Relaxed structures: Hf2N

Films of Hf2N with (001) faces were cut to different thicknesses. Each has the bulk's composition, and bare surfaces. The in-plane lattice was held at the bulk's, and all atoms relaxed.

Hf2N (Pnnm), relaxed in r2SCAN (our DFT code):
{"group": "Pnnm", "cell": {"a": 5.183, "b": 5.491, "c": 3.229}, "sites": [["Hf", "4g", 0.2315, 0.8233, 0.5], ["N", "2a", 0, 0, 0]]}

Hf2N (Pnnm), relaxed in r2SCAN+D3(BJ)-ATM (our DFT code):
{"group": "Pnnm", "cell": {"a": 5.17, "b": 5.481, "c": 3.223}, "sites": [["Hf", "4g", 0.232, 0.8235, 0.5], ["N", "2a", 0, 0, 0]]}

The (001) surface of Hf2N (Pnnm), 4.8 Å film, relaxed in r2SCAN (our DFT code):
9
Lattice="5.1825 0 0 0 5.4917 0 0 0 16.2108" pbc="T T F"
Hf 3.837 1.106 6.605
N 2.591 2.746 6.562
Hf 1.346 4.386 6.605
N 0 0 8.105
Hf 1.333 1.773 8.105
Hf 3.85 3.719 8.105
Hf 3.837 1.106 9.606
N 2.591 2.746 9.649
Hf 1.346 4.386 9.606

The (001) surface of Hf2N (Pnnm), 4.8 Å film, relaxed in PBEsol (Quantum ESPRESSO):
9
Lattice="5.1657 0 0 0 5.4361 0 0 0 16.2108" pbc="T T F"
Hf 3.838 1.088 6.616
N 2.583 2.718 6.562
Hf 1.327 4.348 6.616
N 0 0 8.105
Hf 1.347 1.745 8.105
Hf 3.819 3.691 8.105
Hf 3.838 1.088 9.595
N 2.583 2.718 9.649
Hf 1.327 4.348 9.595

The (001) surface of Hf2N (Pnnm), 6.4 Å film, relaxed in r2SCAN (our DFT code):
12
Lattice="5.1825 0 0 0 5.4917 0 0 0 17.8162" pbc="T T F"
Hf 3.842 1.131 6.591
N 2.591 2.746 6.579
Hf 1.341 4.36 6.591
N 0 0 7.966
Hf 1.339 1.768 8.138
Hf 3.843 3.724 8.138
Hf 3.93 0.978 9.678
Hf 1.252 4.513 9.678
N 2.591 2.746 9.85
N 0 0 11.237
Hf 1.25 1.614 11.225
Hf 3.932 3.877 11.225

The (001) surface of Hf2N (Pnnm), 6.4 Å film, relaxed in PBEsol (Quantum ESPRESSO):
12
Lattice="5.1657 0 0 0 5.4361 0 0 0 17.8162" pbc="T T F"
Hf 3.825 1.095 6.611
N 2.583 2.718 6.586
Hf 1.34 4.341 6.611
N 0 0 7.999
Hf 1.339 1.754 8.139
Hf 3.827 3.682 8.139
Hf 3.922 0.964 9.677
Hf 1.244 4.472 9.677
N 2.583 2.718 9.817
N 0 0 11.23
Hf 1.242 1.623 11.205
Hf 3.923 3.813 11.205

The (001) surface of Hf2N (Pnnm), 8.0 Å film, relaxed in r2SCAN (our DFT code):
15
Lattice="5.1825 0 0 0 5.4917 0 0 0 19.4217" pbc="T T F"
Hf 3.86 1.123 6.577
N 2.591 2.746 6.574
Hf 1.322 4.369 6.577
N 0 0 7.948
Hf 1.354 1.767 8.127
Hf 3.828 3.724 8.127
Hf 3.967 0.98 9.711
N 2.591 2.746 9.711
Hf 1.215 4.512 9.711
Hf 1.354 1.767 11.295
Hf 3.828 3.724 11.295
N 0 0 11.474
Hf 3.86 1.123 12.844
N 2.591 2.746 12.848
Hf 1.322 4.369 12.844

The (001) surface of Hf2N (Pnnm), 8.0 Å film, relaxed in PBEsol (Quantum ESPRESSO):
15
Lattice="5.1657 0 0 0 5.4361 0 0 0 19.4217" pbc="T T F"
Hf 3.846 1.09 6.607
N 2.583 2.718 6.582
Hf 1.32 4.346 6.607
N 0 0 8
Hf 1.356 1.752 8.127
Hf 3.809 3.684 8.127
Hf 3.952 0.972 9.711
N 2.583 2.718 9.711
Hf 1.214 4.464 9.711
Hf 1.356 1.752 11.294
Hf 3.809 3.684 11.294
N 0 0 11.421
Hf 3.846 1.09 12.815
N 2.583 2.718 12.84
Hf 1.32 4.346 12.815

The (001) surface of Hf2N (Pnnm), 9.6 Å film, relaxed in r2SCAN (our DFT code):
18
Lattice="5.1825 0 0 0 5.4917 0 0 0 21.0271" pbc="T T F"
Hf 3.856 1.112 6.574
N 2.591 2.746 6.582
Hf 1.327 4.38 6.574
N 0 0 7.982
Hf 1.349 1.779 8.124
Hf 3.833 3.712 8.124
Hf 3.958 0.961 9.7
N 2.591 2.746 9.718
Hf 1.224 4.531 9.7
N 0 0 11.309
Hf 1.367 1.785 11.327
Hf 3.815 3.707 11.327
Hf 3.94 0.966 12.903
Hf 1.242 4.525 12.903
N 2.591 2.746 13.045
N 0 0 14.445
Hf 1.265 1.634 14.453
Hf 3.918 3.858 14.453

The (001) surface of Hf2N (Pnnm), 9.6 Å film, relaxed in PBEsol (Quantum ESPRESSO):
18
Lattice="5.1657 0 0 0 5.4361 0 0 0 21.0271" pbc="T T F"
Hf 3.841 1.083 6.606
N 2.583 2.718 6.593
Hf 1.324 4.353 6.606
N 0 0 8.021
Hf 1.353 1.759 8.134
Hf 3.813 3.677 8.134
Hf 3.95 0.956 9.702
N 2.583 2.718 9.724
Hf 1.215 4.48 9.702
N 0 0 11.303
Hf 1.367 1.762 11.325
Hf 3.798 3.674 11.325
Hf 3.936 0.959 12.894
Hf 1.23 4.477 12.894
N 2.583 2.718 13.006
N 0 0 14.434
Hf 1.258 1.635 14.421
Hf 3.907 3.801 14.421

The (001) surface of Hf2N (Pnnm), 9.6 Å film, relaxed in r2SCAN+D3(BJ)-ATM (our DFT code):
18
Lattice="5.1704 0 0 0 5.4806 0 0 0 21.0271" pbc="T T F"
Hf 3.848 1.108 6.577
N 2.585 2.74 6.584
Hf 1.323 4.373 6.577
N 0 0 7.988
Hf 1.345 1.776 8.127
Hf 3.825 3.704 8.127
Hf 3.948 0.958 9.701
N 2.585 2.74 9.72
Hf 1.223 4.523 9.701
N 0 0 11.307
Hf 1.362 1.782 11.326
Hf 3.808 3.698 11.326
Hf 3.93 0.964 12.9
Hf 1.24 4.517 12.9
N 2.585 2.74 13.039
N 0 0 14.443
Hf 1.263 1.633 14.45
Hf 3.908 3.848 14.45
